Relaxed structures: TaNO

The amount of P in TaNO was varied, by putting it in place of one N atom in cells of 72, 48 and 24 atoms. In each cell the atoms and the lattice relaxed.

P substituting for N in TaNO (P21/c), 4.17% P, relaxed in HSE06:
72
Lattice="5.8716 5.1053 -5.1758 5.847 -5.0008 -5.1012 -3.2525 0.068 -10.2653" pbc="T T T"
O 5.08 1.03 -17.195
Ta 6.796 -0.102 -16.871
O 5.529 -1.526 -16.187
N 2.827 -1.04 -15.361
N 7.311 1.3 -15.441
N 7.839 -1.125 -15.289
N 2.848 3.982 -15.322
O 4.7 1.867 -14.686
O 4.635 -3.276 -14.59
Ta 6.358 -2.179 -14.292
Ta 1.379 2.881 -14.326
Ta 3.457 0.506 -14.098
Ta 3.363 -4.694 -13.888
Ta 8.346 0.289 -13.88
O 5.177 -0.693 -13.679
N 1.944 1.404 -13.012
N 1.869 -3.718 -12.878
N 6.915 1.422 -12.927
N 2.428 3.847 -12.756
P 2.712 -1.265 -12.744
N 7.394 -1.186 -12.705
O -0.774 1.002 -12.076
O 4.269 1.042 -12.117
O 4.23 -4.136 -11.987
O 9.202 0.964 -12.03
Ta 0.869 -0.123 -11.673
Ta 5.907 -0.133 -11.723
Ta 2.962 2.385 -11.417
Ta 7.933 2.393 -11.397
Ta 2.996 -2.889 -11.149
O 4.684 3.5 -11.065
O 4.698 -1.574 -10.97
O -0.33 -1.531 -11.03
N 1.496 1.317 -10.402
N 6.468 1.305 -10.393
N 6.984 -1.145 -10.156
N 1.96 -1.164 -10.109
O 3.791 1.704 -9.526
O 8.746 1.717 -9.506
O 3.808 -3.395 -9.366
Ta 5.5 2.827 -9.197
Ta 0.533 -2.203 -9.113
Ta 5.53 -2.213 -9.132
Ta 2.528 0.308 -8.816
Ta 7.501 0.301 -8.821
O -0.751 -0.813 -8.453
O 4.24 -0.814 -8.472
O 9.212 -0.803 -8.477
O 4.231 4.211 -8.487
N 6.034 -3.682 -7.775
N 1.056 1.361 -7.825
N 6.04 1.376 -7.849
N 1.565 -1.227 -7.559
N 6.549 -1.215 -7.611
N 6.544 3.843 -7.638
O 3.352 0.948 -6.939
Ta 0.099 -0.206 -6.577
Ta 5.064 -0.146 -6.628
Ta 5.076 4.884 -6.631
Ta 2.091 2.351 -6.252
Ta 7.091 2.406 -6.311
Ta 7.057 -2.655 -6.226
O 3.782 -1.597 -5.946
O 3.812 3.463 -5.944
N 5.614 1.367 -5.333
N 5.601 -3.749 -5.225
N 0.643 1.261 -5.246
N 1.105 -1.209 -5.002
O 2.93 1.684 -4.381
Ta 4.564 -2.31 -4.137
Ta 1.671 0.266 -3.678
O 3.365 -0.837 -3.353

P substituting for N in TaNO (P21/c), 4.17% P, relaxed in r2SCAN+rVV10:
72
Lattice="5.8534 5.1049 -5.1725 5.8277 -5.001 -5.0999 -3.2569 0.0654 -10.2777" pbc="T T T"
O 5.045 1.02 -17.196
Ta 6.763 -0.104 -16.875
O 5.5 -1.532 -16.203
N 2.816 -1.043 -15.372
N 7.263 1.298 -15.446
N 7.82 -1.125 -15.296
N 2.837 3.977 -15.332
O 4.666 1.871 -14.684
O 4.61 -3.279 -14.594
Ta 6.331 -2.183 -14.297
Ta 1.361 2.875 -14.333
Ta 3.432 0.5 -14.109
Ta 3.339 -4.698 -13.901
Ta 8.31 0.287 -13.886
O 5.159 -0.687 -13.699
N 1.912 1.397 -13.014
N 1.838 -3.72 -12.887
N 6.873 1.424 -12.928
P 2.701 -1.277 -12.757
N 2.421 3.844 -12.767
N 7.375 -1.19 -12.71
O -0.788 0.994 -12.084
O 4.247 1.041 -12.115
O 4.201 -4.14 -11.987
O 9.166 0.963 -12.024
Ta 0.863 -0.124 -11.685
Ta 5.884 -0.134 -11.723
Ta 2.943 2.386 -11.425
Ta 7.901 2.394 -11.4
Ta 2.969 -2.887 -11.154
O -0.34 -1.536 -11.05
O 4.667 3.497 -11.075
O 4.677 -1.575 -10.976
N 1.473 1.314 -10.408
N 6.43 1.306 -10.393
N 6.97 -1.147 -10.157
N 1.958 -1.165 -10.118
O 3.775 1.701 -9.523
O 8.713 1.719 -9.498
O 3.783 -3.39 -9.364
Ta 5.481 2.825 -9.194
Ta 0.522 -2.205 -9.12
Ta 5.509 -2.215 -9.131
Ta 2.51 0.307 -8.822
Ta 7.471 0.299 -8.823
O -0.754 -0.809 -8.47
O 4.222 -0.812 -8.479
O 9.183 -0.801 -8.48
O 4.213 4.212 -8.493
N 5.998 -3.682 -7.775
N 1.03 1.36 -7.827
N 6.005 1.372 -7.846
N 1.562 -1.228 -7.568
N 6.536 -1.217 -7.611
N 6.535 3.843 -7.636
O 3.336 0.944 -6.935
Ta 0.093 -0.204 -6.58
Ta 5.046 -0.147 -6.622
Ta 5.06 4.885 -6.626
Ta 2.077 2.35 -6.258
Ta 7.067 2.406 -6.31
Ta 7.033 -2.657 -6.227
O 3.768 -1.598 -5.952
O 3.796 3.462 -5.949
N 5.586 1.364 -5.325
N 5.574 -3.749 -5.222
N 0.622 1.261 -5.249
N 1.108 -1.209 -5.009
O 2.916 1.685 -4.374
Ta 4.55 -2.31 -4.128
Ta 1.658 0.265 -3.683
O 3.352 -0.839 -3.359

P substituting for N in TaNO (P21/c), 12.5% P, relaxed in HSE06:
24
Lattice="-4.1323 0.1317 -5.1747 5.0971 5.1438 -0.2084 5.0222 -5.0712 0.1103" pbc="T T T"
N 1.147 -1.053 -5.092
N 1.098 4.001 -5.146
O 3.098 1.789 -4.571
O 2.964 -3.333 -4.357
Ta -0.313 -2.202 -4.126
Ta -0.333 2.906 -4.138
Ta 1.771 0.501 -3.873
Ta 6.788 0.417 -3.826
O 3.451 -0.745 -3.405
O -1.644 -0.841 -3.285
N 0.289 1.447 -2.852
N 5.31 1.413 -2.843
N 5.718 -1.193 -2.455
P 0.951 -1.136 -2.386
O 7.606 0.993 -1.933
O 2.602 1.073 -1.94
Ta 4.231 -0.188 -1.528
Ta 4.118 4.873 -1.532
Ta 6.318 2.24 -1.155
Ta 6.253 -2.717 -1.128
O 2.924 3.487 -0.863
O 2.973 -1.593 -0.716
N 4.805 1.287 -0.236
N 4.811 -3.831 -0.094

P substituting for N in TaNO (P21/c), 12.5% P, relaxed in PBEsol:
24
Lattice="-4.1198 0.1132 -5.1744 5.0684 5.1378 -0.1797 4.9871 -5.058 0.1083" pbc="T T T"
N 1.151 -1.04 -5.105
N 1.116 3.984 -5.144
O 3.05 1.795 -4.513
O 2.92 -3.319 -4.335
Ta -0.324 -2.207 -4.127
Ta -0.349 2.89 -4.125
Ta 1.722 0.507 -3.853
Ta 6.721 0.404 -3.785
O 3.42 -0.733 -3.41
O -1.628 -0.839 -3.31
N 0.21 1.406 -2.789
N 5.221 1.385 -2.785
N 5.716 -1.204 -2.477
P 1.014 -1.2 -2.428
O 7.545 0.968 -1.882
O 2.563 1.055 -1.912
Ta 4.222 -0.168 -1.531
Ta 4.154 4.873 -1.54
Ta 6.208 -2.698 -1.108
Ta 6.267 2.236 -1.108
O 2.934 3.481 -0.869
O 2.962 -1.601 -0.728
N 4.724 1.3 -0.192
N 4.761 -3.818 -0.069

P substituting for N in TaNO (P21/c), 12.5% P, relaxed in r2SCAN:
24
Lattice="-4.1414 0.1266 -5.1969 5.0986 5.1531 -0.1963 5.0224 -5.0787 0.1142" pbc="T T T"
N 1.099 4.005 -5.155
N 1.146 -1.055 -5.111
O 3.086 1.792 -4.571
O 2.958 -3.34 -4.362
Ta -0.321 -2.212 -4.14
Ta -0.341 2.907 -4.145
Ta 1.759 0.496 -3.883
Ta 6.785 0.413 -3.826
O 3.448 -0.744 -3.417
O -1.65 -0.846 -3.306
N 0.271 1.444 -2.85
N 5.297 1.405 -2.838
N 5.724 -1.197 -2.459
P 0.952 -1.155 -2.403
O 7.605 0.992 -1.92
O 2.597 1.073 -1.937
Ta 4.233 -0.183 -1.527
Ta 4.129 4.885 -1.529
Ta 6.253 -2.716 -1.126
Ta 6.316 2.244 -1.144
O 2.929 3.495 -0.866
O 2.974 -1.595 -0.718
N 4.795 1.292 -0.224
N 4.809 -3.835 -0.089

P substituting for N in TaNO (P21/c), 12.5% P, relaxed in r2SCAN+rVV10:
24
Lattice="-4.1367 0.1186 -5.1953 5.0774 5.1444 -0.1761 4.9995 -5.0674 0.1204" pbc="T T T"
N 1.136 -1.047 -5.111
N 1.097 3.992 -5.147
O 3.053 1.788 -4.534
O 2.927 -3.329 -4.341
Ta -0.336 -2.212 -4.14
Ta -0.355 2.894 -4.136
Ta 1.729 0.496 -3.861
Ta 6.74 0.403 -3.791
O 3.427 -0.736 -3.411
O -1.646 -0.846 -3.315
N 0.229 1.425 -2.815
N 5.246 1.391 -2.797
N 5.711 -1.201 -2.459
P 0.97 -1.19 -2.421
O 7.564 0.981 -1.884
O 2.574 1.068 -1.918
Ta 4.22 -0.17 -1.523
Ta 4.136 4.883 -1.524
Ta 6.224 -2.702 -1.106
Ta 6.286 2.24 -1.109
O 2.928 3.492 -0.863
O 2.961 -1.596 -0.718
N 4.755 1.294 -0.194
N 4.781 -3.826 -0.069
